Relaxed structures: CoNiCu2

Films of CoNiCu2 with (11-20) faces were cut to different thicknesses. Each has the bulk's composition, and bare surfaces. The in-plane lattice was held at the bulk's, and all atoms relaxed.

CoNiCu2 (P3m1), spin-polarized, relaxed in PBEsol:
{"group": "P3m1", "cell": {"a": 2.476, "c": 8.171}, "sites": [["Co", "1a", 0, 0, 0.5061], ["Cu", "1a", 0, 0, 0.9969], ["Cu", "1b", "1/3", "2/3", 0.252], ["Ni", "1c", "2/3", "1/3", 0.745]]}

The (11-20) surface of CoNiCu2 (P3m1), 3.7 Å film, spin-polarized, relaxed in PBEsol:
12
Lattice="8.1713 0 0 0 4.2888 0 0 0 15.4762" pbc="T T F"
Cu 6.098 0.737 6.525
Cu 0.03 2.136 6.525
Ni 2.084 3.536 6.605
Co 4.042 2.169 6.659
Cu -0.001 0.006 7.738
Co 4.051 0.009 7.738
Ni 2.049 1.387 7.738
Cu 6.163 2.886 7.738
Co 4.042 2.169 8.817
Ni 2.084 3.536 8.872
Cu 6.098 0.737 8.951
Cu 0.03 2.136 8.951

The (11-20) surface of CoNiCu2 (P3m1), 3.7 Å film, spin-polarized, relaxed in r2SCAN:
12
Lattice="8.2765 0 0 0 4.3056 0 0 0 15.4762" pbc="T T F"
Cu 6.19 0.757 6.527
Cu 0.029 2.146 6.529
Ni 2.095 3.543 6.608
Co 4.096 2.173 6.653
Cu 8.27 0.007 7.738
Ni 2.071 1.378 7.738
Cu 6.245 2.907 7.738
Co 4.115 4.303 7.738
Co 4.096 2.173 8.823
Cu 6.19 0.757 8.95
Cu 0.029 2.146 8.948
Ni 2.095 3.543 8.868

The (11-20) surface of CoNiCu2 (P3m1), 5.0 Å film, spin-polarized, relaxed in PBEsol:
16
Lattice="8.1713 0 0 0 4.2888 0 0 0 16.7142" pbc="T T F"
Cu 6.099 0.75 6.542
Cu 0.034 2.138 6.549
Ni 2.093 3.533 6.605
Co 4.027 2.156 6.705
Cu 0.015 0.005 7.668
Ni 2.057 1.397 7.714
Cu 6.142 2.888 7.673
Co 4.047 4.287 7.692
Cu 6.142 0.744 9.041
Cu 0.015 2.149 9.046
Co 4.047 2.143 9.022
Ni 2.057 3.542 9.001
Co 4.027 0.012 10.009
Ni 2.093 1.389 10.109
Cu 6.099 2.895 10.172
Cu 0.034 4.283 10.165

The (11-20) surface of CoNiCu2 (P3m1), 5.0 Å film, spin-polarized, relaxed in r2SCAN:
16
Lattice="8.2765 0 0 0 4.3056 0 0 0 16.7142" pbc="T T F"
Cu 6.186 0.755 6.547
Cu 0.032 2.151 6.546
Ni 2.1 3.555 6.623
Co 4.09 2.161 6.696
Cu 0.005 0.012 7.67
Ni 2.079 1.413 7.709
Cu 6.231 2.896 7.662
Co 4.107 4.28 7.689
Co 4.107 2.127 9.025
Cu 0.005 2.165 9.044
Ni 2.079 3.566 9.005
Cu 6.231 0.743 9.052
Co 4.09 0.008 10.019
Ni 2.1 1.402 10.091
Cu 6.186 2.907 10.167
Cu 0.032 4.304 10.168

The (11-20) surface of CoNiCu2 (P3m1), 6.2 Å film, spin-polarized, relaxed in PBEsol:
20
Lattice="8.1713 0 0 0 4.2888 0 0 0 17.9523" pbc="T T F"
Cu 6.09 0.735 6.52
Cu 0.036 2.139 6.52
Ni 2.093 3.543 6.626
Co 4.028 2.157 6.688
Cu 0.009 0.008 7.678
Co 4.048 0.002 7.739
Ni 2.058 1.403 7.712
Cu 6.143 2.873 7.684
Cu 6.128 0.715 8.976
Co 4.041 2.15 8.976
Cu 0.029 2.156 8.976
Ni 2.076 3.572 8.976
Co 4.048 0.002 10.214
Ni 2.058 1.403 10.24
Cu 0.009 0.008 10.274
Cu 6.143 2.873 10.268
Co 4.028 2.157 11.264
Ni 2.093 3.543 11.326
Cu 6.09 0.735 11.432
Cu 0.036 2.139 11.432

The (11-20) surface of CoNiCu2 (P3m1), 6.2 Å film, spin-polarized, relaxed in r2SCAN:
20
Lattice="8.2765 0 0 0 4.3056 0 0 0 17.9523" pbc="T T F"
Cu 6.189 0.742 6.515
Cu 0.04 2.147 6.518
Ni 2.122 3.56 6.636
Co 4.068 2.147 6.66
Cu 0.007 0.005 7.676
Co 4.11 0.006 7.727
Ni 2.073 1.409 7.708
Cu 6.223 2.881 7.675
Cu 6.215 0.714 8.976
Cu 0.02 2.162 8.976
Co 4.083 2.182 8.976
Ni 2.091 3.596 8.976
Co 4.11 0.006 10.225
Ni 2.073 1.409 10.245
Cu 0.007 0.005 10.276
Cu 6.223 2.881 10.277
Co 4.068 2.147 11.292
Ni 2.122 3.56 11.316
Cu 6.189 0.742 11.437
Cu 0.04 2.147 11.434

The (11-20) surface of CoNiCu2 (P3m1), 7.4 Å film, spin-polarized, relaxed in PBEsol:
24
Lattice="8.1713 0 0 0 4.2888 0 0 0 19.1904" pbc="T T F"
Cu 6.094 0.744 6.522
Cu 0.044 2.133 6.527
Ni 2.094 3.538 6.617
Co 4.03 2.152 6.723
Cu 0.009 0.004 7.667
Co 4.048 0.001 7.714
Ni 2.057 1.397 7.746
Cu 6.143 2.882 7.678
Cu 6.12 0.721 8.977
Cu 0.022 2.153 8.989
Co 4.038 2.158 9.021
Ni 2.073 3.562 8.967
Cu 0.022 0.009 10.201
Co 4.038 0.013 10.169
Ni 2.073 1.418 10.224
Cu 6.12 2.865 10.214
Ni 2.057 3.542 11.444
Cu 6.143 0.737 11.512
Cu 0.009 2.148 11.524
Co 4.048 2.145 11.476
Co 4.03 0.008 12.467
Ni 2.094 1.393 12.573
Cu 6.094 2.889 12.669
Cu 0.044 4.277 12.664

The (11-20) surface of CoNiCu2 (P3m1), 7.4 Å film, spin-polarized, relaxed in r2SCAN:
24
Lattice="8.2765 0 0 0 4.3056 0 0 0 19.1904" pbc="T T F"
Cu 6.191 0.753 6.524
Cu 0.048 2.146 6.521
Ni 2.114 3.56 6.639
Co 4.071 2.147 6.684
Cu 0.003 0.008 7.669
Ni 2.081 1.407 7.726
Cu 6.229 2.889 7.657
Co 4.12 4.294 7.722
Cu 6.209 0.721 8.986
Cu 0.013 2.164 8.98
Co 4.085 2.16 9.009
Ni 2.08 3.584 8.979
Cu 0.013 0.012 10.211
Co 4.085 0.007 10.182
Ni 2.08 1.432 10.212
Cu 6.209 2.874 10.205
Cu 6.229 0.736 11.534
Co 4.12 2.142 11.468
Cu 0.003 2.161 11.522
Ni 2.081 3.56 11.464
Co 4.071 4.299 12.507
Ni 2.114 1.407 12.551
Cu 6.191 2.905 12.666
Cu 0.048 4.299 12.669
